Relaxed structures: Sc2Ir4SnGe

In Sc2Ir4SnGe, every Ir atom was replaced by Co or Rh. Each began in the structure of Sc2Ir4SnGe, and the atoms and the lattice relaxed within its symmetry.

Sc2Ir4SnGe (P4/nmm), relaxed in r2SCAN:
{"group": "P4/nmm", "origin": 2, "cell": {"a": 4.218, "c": 14.231}, "sites": [["Ge", "2c", 0.25, 0.25, 0.8783], ["Ir", "2a", 0.25, 0.75, 0], ["Ir", "2b", 0.25, 0.75, 0.5], ["Ir", "4f", 0.25, 0.75, 0.2393], ["Sc", "2c", 0.25, 0.25, 0.1201], ["Sc", "2c", 0.25, 0.25, 0.629], ["Sn", "2c", 0.25, 0.25, 0.3703]]}

Sc2Ir4SnGe (P4/nmm), relaxed in PBEsol:
{"group": "P4/nmm", "origin": 2, "cell": {"a": 4.189, "c": 14.211}, "sites": [["Ge", "2c", 0.25, 0.25, 0.8786], ["Ir", "2a", 0.25, 0.75, 0], ["Ir", "2b", 0.25, 0.75, 0.5], ["Ir", "4f", 0.25, 0.75, 0.2395], ["Sc", "2c", 0.25, 0.25, 0.1202], ["Sc", "2c", 0.25, 0.25, 0.629], ["Sn", "2c", 0.25, 0.25, 0.3703]]}

Sc2Ir4SnGe (P4/nmm), relaxed in r2SCAN+rVV10:
{"group": "P4/nmm", "origin": 2, "cell": {"a": 4.205, "c": 14.187}, "sites": [["Ge", "2c", 0.25, 0.25, 0.8784], ["Ir", "2a", 0.25, 0.75, 0], ["Ir", "2b", 0.25, 0.75, 0.5], ["Ir", "4f", 0.25, 0.75, 0.2393], ["Sc", "2c", 0.25, 0.25, 0.1201], ["Sc", "2c", 0.25, 0.25, 0.629], ["Sn", "2c", 0.25, 0.25, 0.3703]]}

Sc2Ir4SnGe (P4/nmm), relaxed in HSE06:
{"group": "P4/nmm", "origin": 2, "cell": {"a": 4.216, "c": 14.123}, "sites": [["Ge", "2c", 0.25, 0.25, 0.8786], ["Ir", "2a", 0.25, 0.75, 0], ["Ir", "2b", 0.25, 0.75, 0.5], ["Ir", "4f", 0.25, 0.75, 0.238], ["Sc", "2c", 0.25, 0.25, 0.1197], ["Sc", "2c", 0.25, 0.25, 0.6292], ["Sn", "2c", 0.25, 0.25, 0.3697]]}

Sc2Ir4SnGe (P4/nmm), relaxed in HISS:
{"group": "P4/nmm", "origin": 2, "cell": {"a": 4.208, "c": 14.017}, "sites": [["Ge", "2c", 0.25, 0.25, 0.8785], ["Ir", "2a", 0.25, 0.75, 0], ["Ir", "2b", 0.25, 0.75, 0.5], ["Ir", "4f", 0.25, 0.75, 0.2371], ["Sc", "2c", 0.25, 0.25, 0.1193], ["Sc", "2c", 0.25, 0.25, 0.6294], ["Sn", "2c", 0.25, 0.25, 0.3694]]}

Sc2Co4SnGe (P4/nmm), spin-polarized, relaxed in PBEsol:
{"group": "P4/nmm", "origin": 2, "cell": {"a": 4.238, "c": 12.007}, "sites": [["Co", "2a", 0.25, 0.75, 0], ["Co", "2b", 0.25, 0.75, 0.5], ["Co", "4f", 0.25, 0.75, 0.2369], ["Ge", "2c", 0.25, 0.25, 0.8777], ["Sc", "2c", 0.25, 0.25, 0.118], ["Sc", "2c", 0.25, 0.25, 0.6316], ["Sn", "2c", 0.25, 0.25, 0.3712]]}

Sc2Co4SnGe (P4/nmm), spin-polarized, relaxed in r2SCAN+rVV10:
{"group": "P4/nmm", "origin": 2, "cell": {"a": 4.263, "c": 12.056}, "sites": [["Co", "2a", 0.25, 0.75, 0], ["Co", "2b", 0.25, 0.75, 0.5], ["Co", "4f", 0.25, 0.75, 0.2371], ["Ge", "2c", 0.25, 0.25, 0.8775], ["Sc", "2c", 0.25, 0.25, 0.118], ["Sc", "2c", 0.25, 0.25, 0.6317], ["Sn", "2c", 0.25, 0.25, 0.3712]]}

Sc2Co4SnGe (P4/nmm), spin-polarized, relaxed in HISS (doubtful):
{"group": "P4/nmm", "origin": 2, "cell": {"a": 4.441, "c": 12.505}, "sites": [["Co", "2a", 0.25, 0.75, 0], ["Co", "2b", 0.25, 0.75, 0.5], ["Co", "4f", 0.25, 0.75, 0.2402], ["Ge", "2c", 0.25, 0.25, 0.8785], ["Sc", "2c", 0.25, 0.25, 0.1153], ["Sc", "2c", 0.25, 0.25, 0.6277], ["Sn", "2c", 0.25, 0.25, 0.3717]]}

Sc2Rh4SnGe (P4/nmm), relaxed in PBEsol:
{"group": "P4/nmm", "origin": 2, "cell": {"a": 4.232, "c": 13.703}, "sites": [["Ge", "2c", 0.25, 0.25, 0.8791], ["Rh", "2a", 0.25, 0.75, 0], ["Rh", "2b", 0.25, 0.75, 0.5], ["Rh", "4f", 0.25, 0.75, 0.236], ["Sc", "2c", 0.25, 0.25, 0.119], ["Sc", "2c", 0.25, 0.25, 0.6295], ["Sn", "2c", 0.25, 0.25, 0.369]]}

Sc2Rh4SnGe (P4/nmm), relaxed in r2SCAN+rVV10:
{"group": "P4/nmm", "origin": 2, "cell": {"a": 4.249, "c": 13.694}, "sites": [["Ge", "2c", 0.25, 0.25, 0.8789], ["Rh", "2a", 0.25, 0.75, 0], ["Rh", "2b", 0.25, 0.75, 0.5], ["Rh", "4f", 0.25, 0.75, 0.2359], ["Sc", "2c", 0.25, 0.25, 0.1188], ["Sc", "2c", 0.25, 0.25, 0.6296], ["Sn", "2c", 0.25, 0.25, 0.3691]]}

Sc2Rh4SnGe (P4/nmm), relaxed in HSE06:
{"group": "P4/nmm", "origin": 2, "cell": {"a": 4.259, "c": 13.664}, "sites": [["Ge", "2c", 0.25, 0.25, 0.8787], ["Rh", "2a", 0.25, 0.75, 0], ["Rh", "2b", 0.25, 0.75, 0.5], ["Rh", "4f", 0.25, 0.75, 0.235], ["Sc", "2c", 0.25, 0.25, 0.1186], ["Sc", "2c", 0.25, 0.25, 0.6296], ["Sn", "2c", 0.25, 0.25, 0.3687]]}

Sc2Rh4SnGe (P4/nmm), relaxed in HISS:
{"group": "P4/nmm", "origin": 2, "cell": {"a": 4.243, "c": 13.631}, "sites": [["Ge", "2c", 0.25, 0.25, 0.8786], ["Rh", "2a", 0.25, 0.75, 0], ["Rh", "2b", 0.25, 0.75, 0.5], ["Rh", "4f", 0.25, 0.75, 0.2354], ["Sc", "2c", 0.25, 0.25, 0.1186], ["Sc", "2c", 0.25, 0.25, 0.6294], ["Sn", "2c", 0.25, 0.25, 0.3691]]}

Sc2Co4SnGe (P4/nmm), held on the lattice of Sc2Ir4SnGe, relaxed in r2SCAN:
{"group": "P4/nmm", "origin": 2, "cell": {"a": 4.218, "c": 14.231}, "sites": [["Co", "2a", 0.25, 0.75, 0], ["Co", "2b", 0.25, 0.75, 0.5], ["Co", "4f", 0.25, 0.75, 0.2332], ["Ge", "2c", 0.25, 0.25, 0.879], ["Sc", "2c", 0.25, 0.25, 0.1174], ["Sc", "2c", 0.25, 0.25, 0.6296], ["Sn", "2c", 0.25, 0.25, 0.3673]]}

Sc2Co4SnGe (P4/nmm), held on the lattice of Sc2Ir4SnGe, relaxed in PBEsol:
{"group": "P4/nmm", "origin": 2, "cell": {"a": 4.189, "c": 14.21}, "sites": [["Co", "2a", 0.25, 0.75, 0], ["Co", "2b", 0.25, 0.75, 0.5], ["Co", "4f", 0.25, 0.75, 0.2344], ["Ge", "2c", 0.25, 0.25, 0.8797], ["Sc", "2c", 0.25, 0.25, 0.1179], ["Sc", "2c", 0.25, 0.25, 0.6295], ["Sn", "2c", 0.25, 0.25, 0.3673]]}

Sc2Co4SnGe (P4/nmm), held on the lattice of Sc2Ir4SnGe, relaxed in r2SCAN+rVV10:
{"group": "P4/nmm", "origin": 2, "cell": {"a": 4.205, "c": 14.187}, "sites": [["Co", "2a", 0.25, 0.75, 0], ["Co", "2b", 0.25, 0.75, 0.5], ["Co", "4f", 0.25, 0.75, 0.2335], ["Ge", "2c", 0.25, 0.25, 0.8791], ["Sc", "2c", 0.25, 0.25, 0.1176], ["Sc", "2c", 0.25, 0.25, 0.6297], ["Sn", "2c", 0.25, 0.25, 0.3676]]}

Sc2Co4SnGe (P4/nmm), held on the lattice of Sc2Ir4SnGe, relaxed in HISS:
{"group": "P4/nmm", "origin": 2, "cell": {"a": 4.207, "c": 14.023}, "sites": [["Co", "2a", 0.25, 0.75, 0], ["Co", "2b", 0.25, 0.75, 0.5], ["Co", "4f", 0.25, 0.75, 0.2288], ["Ge", "2c", 0.25, 0.25, 0.875], ["Sc", "2c", 0.25, 0.25, 0.1156], ["Sc", "2c", 0.25, 0.25, 0.6274], ["Sn", "2c", 0.25, 0.25, 0.3656]]}
